Relaxed structures: Ba6In2NF

A uniaxial stress strained Ba6In2NF along [001]. Positive strain is tensile. The atoms and the rest of the lattice relaxed, so that the only stress is the imposed one.

Ba6In2NF (Fm-3m), relaxed in PBEsol (Quantum ESPRESSO):
{"group": "Fm-3m", "cell": {"a": 11.0}, "sites": [["Ba", "24e", 0, 0, 0.2422], ["F", "4b", 0, 0, 0.5], ["In", "8c", 0.25, 0.25, 0.25], ["N", "4a", 0, 0, 0]]}

Ba6In2NF (Fm-3m), -1.2% uniaxial strain along [001], relaxed in PBEsol (Quantum ESPRESSO):
{"group": "I4/mmm", "cell": {"a": 7.809, "c": 10.868}, "sites": [["Ba", "4e", 0, 0, 0.2434], ["Ba", "8h", 0.2416, 0.2416, 0], ["F", "2b", 0, 0, 0.5], ["In", "4d", 0, 0.5, 0.25], ["N", "2a", 0, 0, 0]]}

Ba6In2NF (Fm-3m), -2.4% uniaxial strain along [001], relaxed in PBEsol (Quantum ESPRESSO):
{"group": "I4/mmm", "cell": {"a": 7.843, "c": 10.736}, "sites": [["Ba", "4e", 0, 0, 0.2446], ["Ba", "8h", 0.2411, 0.2411, 0], ["F", "2b", 0, 0, 0.5], ["In", "4d", 0, 0.5, 0.25], ["N", "2a", 0, 0, 0]]}

Ba6In2NF (Fm-3m), -3.6% uniaxial strain along [001], relaxed in PBEsol (Quantum ESPRESSO):
{"group": "I4/mmm", "cell": {"a": 7.879, "c": 10.604}, "sites": [["Ba", "4e", 0, 0, 0.2458], ["Ba", "8h", 0.2405, 0.2405, 0], ["F", "2b", 0, 0, 0.5], ["In", "4d", 0, 0.5, 0.25], ["N", "2a", 0, 0, 0]]}

Ba6In2NF (Fm-3m), -3.6% uniaxial strain along [001], other dimensions held, relaxed in PBEsol (Quantum ESPRESSO):
{"group": "I4/mmm", "cell": {"a": 7.778, "c": 10.604}, "sites": [["Ba", "4e", 0, 0, 0.2452], ["Ba", "8h", 0.2416, 0.2416, 0], ["F", "2b", 0, 0, 0.5], ["In", "4d", 0, 0.5, 0.25], ["N", "2a", 0, 0, 0]]}
